Crystal record: Ge3ZrSn2O9 (Cmmm)

This crystal was modelled from Pb3ZrTi2O9 (Cmmm; itself made from PbTiO3 by substitution) by replacing Ti by Sn, then replacing Pb by Ge.

Structure relaxed by r2SCAN in the program VASP. Relaxed separately: PBEsol (VASP) and the machine-learned potential MACE-MPA-0.

Computing times, on virtual CPUs of a shared server
Method | k-points | One run
r2SCAN (VASP) | 5×5×7 | 2.2 min on 12 CPUs
PBEsol (VASP) | 5×5×7 | 2.9 min on 4 CPUs
r2SCAN+rVV10 (VASP) | 5×5×7 | 13 min on 4 CPUs
MACE-MPA-0 | n/a | under 1 s on 1 CPU
One run is the wall time to compute the 15-atom cell from scratch, at fixed geometry with those k-points, plus any analysis of its bands, orbitals and charges, which differs between methods.

A machine-learned potential finds that this structure, once disturbed, distorts and gains at least 218 meV per atom.

The crystal is orthorhombic (Cmmm). Its primitive cell in fractional coordinates:
a, b, c = 9.298, 9.298, 4.021 Å; α, β, γ = 90°, 90°, 144°
O 0.1526 0.3139 0.5
O 0.8088 0.1912 0
O 0.6861 0.8474 0.5
O 0.5 0 0.5
O 0.1912 0.8088 0
O 0 0.5 0.5
O 0.8474 0.6861 0.5
O 0.5 0.5 0
O 0.3139 0.1526 0.5
Sn 0.8386 0.1614 0.5
Sn 0.1614 0.8386 0.5
Zr 0.5 0.5 0.5
Ge 0 0 0
Ge 0.2985 0.7015 0
Ge 0.7015 0.2985 0

Zr has 6 O at 2.01 to 2.09 Å; Sn has 6 O at 1.96 to 2.13 Å.

Property | r2SCAN | PBEsol | MACE-MPA-0
Band gap (eV) | 1.99 | 1.62 | n/a
Formation energy (eV/atom) | −1.584 | −1.540 | −1.590
Volume per atom (Å³) | 13.62 | 13.52 | 14.07
Harmonic-mean electron mass (m_e) | 0.686 | 0.602 | n/a

In r2SCAN the gap is direct; the valence edge is mainly O p; the conduction edge is mainly Ge p.

At 0 K, MACE-MPA-0 finds it unstable, with imaginary vibration at the zone centre (down to 255i cm⁻¹).